Relaxed structures: GaAlAsSb

In GaAlAsSb, one Al atom in 7 was replaced by Zn or Pb. All runs used one cell of 28 atoms, in which the atoms and the lattice relaxed.

Zn substituting for Al in GaAlAsSb (R3m), 1 in 7, relaxed in PBEsol (VASP):
{"group": "R3", "cell": {"a": 10.957, "c": 20.634}, "sites": [["Al", "9b", 0.0503, 0.811, 0.232], ["Al", "9b", 0.1399, 0.4273, 0.5648], ["As", "3a", 0, 0, 0.1966], ["As", "9b", 0.046, 0.8078, 0.8638], ["As", "9b", 0.1441, 0.4301, 0.1972], ["Ga", "3a", 0, 0, 0.0778], ["Ga", "9b", 0.0459, 0.8113, 0.7452], ["Ga", "9b", 0.1416, 0.4267, 0.0794], ["Sb", "3a", 0, 0, 0.6925], ["Sb", "9b", 0.0477, 0.8102, 0.3622], ["Sb", "9b", 0.1434, 0.4274, 0.6948], ["Zn", "3a", 0, 0, 0.5651]]}

Pb substituting for Al in GaAlAsSb (R3m), 1 in 7, relaxed in PBEsol (VASP):
{"group": "R3", "cell": {"a": 11.166, "c": 20.564}, "sites": [["Al", "9b", 0.0401, 0.231, 0.3875], ["Al", "9b", 0.1442, 0.7088, 0.7184], ["As", "3a", 0, 0, 0.0893], ["As", "9b", 0.055, 0.2663, 0.7583], ["As", "9b", 0.1377, 0.7083, 0.0882], ["Ga", "3a", 0, 0, 0.2096], ["Ga", "9b", 0.05, 0.2432, 0.877], ["Ga", "9b", 0.1395, 0.7148, 0.208], ["Pb", "3a", 0, 0, 0.722], ["Sb", "3a", 0, 0, 0.58], ["Sb", "9b", 0.0494, 0.2374, 0.2576], ["Sb", "9b", 0.1449, 0.7153, 0.5879]]}
